Computed properties of Mg4STe3 (Amm2)

Mg4STe3 was derived from Cd4STe3 (Amm2; itself made from CdTe by substitution) by replacing Cd by Mg.

How was it computed?
Structure relaxed by HSE06 in our DFT code. Relaxed separately: r2SCAN (our DFT code), the machine-learned potential PET-OMat-S and MS-PBEl (VASP).

Computing times, on virtual CPUs of a shared AMD EPYC server
Method | k-points | One run
HSE06 (our DFT code) | 5×3×3 | 59 s on 2 CPUs
r2SCAN (our DFT code) | 5×3×3 | 44 s on 1 CPU
MS-PBEl (VASP) | 5×3×3 | not given
r2SCAN+D3(BJ) (VASP) | 5×3×3 | not given
B1WC (VASP) | 4×2×2 | not given
PET-OMat-S | n/a | under 1 s on 1 CPU
One run is the wall time to compute the 8-atom cell from scratch, at fixed geometry with those k-points, plus any analysis of its bands, orbitals and charges, which differs between methods. Semilocal runs correct the energies, forces and stresses of B1WC (VASP) for a coarse k-mesh, and a single run's time leaves them out.

Spin-orbit coupling is left out of the properties listed below, though the crystal holds Te. The formation energy's elemental references include the S8 molecule. MS-PBEl is a meta-GGA “made simple”, meant for molecules on metals. MS-PBEl typically makes a semiconductor's gap 0.7 eV too narrow.

What does the calculation predict?
Property | HSE06 | r2SCAN | PET-OMat-S | MS-PBEl
Band gap (eV) | 2.49 | 2.24 | n/a | 2.26
Formation energy (eV/atom) | −1.130 | −1.166 | −0.975 | −1.031
Volume per atom (Å³) | 30.65 | 30.69 | 31.31 | 31.44
Bulk modulus (GPa) | n/a | n/a | 37 | n/a
Harmonic-mean electron mass (m_e) | n/a | 0.270 | n/a | 0.269
Harmonic-mean hole mass (m_e) | n/a | 0.49 | n/a | 0.51

In HSE06 the gap is direct. Local-orbital LDA in the program CP2K disagrees on the band gap, giving 1.47 eV. All-electron LDA in the program FLEUR disagrees on the band gap, giving 1.49 eV.

What is known of its stability?
At 0 K, HSE06 finds no imaginary vibration at the zone centre.

Where are the atoms?
The crystal is orthorhombic (Amm2). Its primitive cell in extended XYZ format, in Å:
8
Lattice="4.4228 0 0 0 4.4367 6.2472 0 -4.4367 6.2472" pbc="T T T"
S 0 0 10.949
Mg 0 -2.031 9.482
Mg 2.211 0 6.258
Mg 2.211 0 12.278
Mg 0 2.031 9.482
Te 2.211 2.253 7.815
Te 0 0 4.641
Te 2.211 -2.253 7.815